Crystal record: Al3GaS4Te2 (Cm)

This crystal was modelled from Ga2S2Te (I41md) by replacing 75% of the Ga by Al in an ordered pattern.

r2SCAN: meta-GGA DFT (our DFT code), gave the structure
G0W0@HSE06: many-body GW (VASP), at the r2SCAN geometry
PBEsol: plane-wave DFT (our DFT code), relaxed for itself

Computing times, on virtual CPUs of a shared AMD EPYC server
Method | k-points | One run
r2SCAN (our DFT code) | 5×5×5 | 2.5 min on 1 CPU
PBEsol (our DFT code) | 5×5×5 | 79 s on 1 CPU
MS1 (VASP) | 5×5×5 | not given
HSE06 (VASP) | 2×2×2 | not given
G0W0@HSE06 (VASP) | 2×2×2 | not given
evGW0@PBEsol (VASP) | 2×2×2 | not given
One run is the wall time to compute the 10-atom cell from scratch, at fixed geometry with those k-points, plus any analysis of its bands, orbitals and charges, which differs between methods. Semilocal runs correct the energies, forces and stresses of HSE06 (VASP) for a coarse k-mesh, and a single run's time leaves them out.

The G0W0@HSE06 k-mesh misses a band edge, which was reached by a step of 0.14 eV along the r2SCAN bands. Spin-orbit coupling is left out of the properties listed below, though the crystal holds Te. The formation energy's elemental references include the S8 molecule.

The crystal is monoclinic (Cm). Its primitive cell in POSCAR format:
Al3GaS4Te2
1.0
-3.5584 3.5685 5.106
3.5584 -3.551 5.0938
3.5584 3.551 -5.0938
S Ga Al Te
4 1 3 2
Direct
0.4831 0.2238 0.2594
0.9719 0.2119 0.2391
0.9571 0.2207 0.7364
0.9719 0.7328 0.76
0.2236 0.9984 0.2252
0.7493 0.0347 0.2813
0.7846 0.9997 0.7849
0.7493 0.468 0.7146
0.591 0.5957 0.9953
0.3449 0.8411 0.5039

Band gap (eV): r2SCAN gives 2.35, G0W0@HSE06 gives 3.75, PBEsol gives 1.89
Formation energy (eV/atom): r2SCAN gives −0.968, PBEsol gives −0.791
Volume per atom (Å³): r2SCAN gives 25.84, PBEsol gives 24.95
Mean static permittivity: r2SCAN gives 7.7, PBEsol gives 8.8
Bulk modulus (GPa): PBEsol gives 28

In r2SCAN the gap is indirect; the valence edge is mainly Te p. The self-consistent evGW0@PBEsol in the program VASP gives a band gap of 3.47 eV.

At 0 K, r2SCAN finds no imaginary vibration at the zone centre.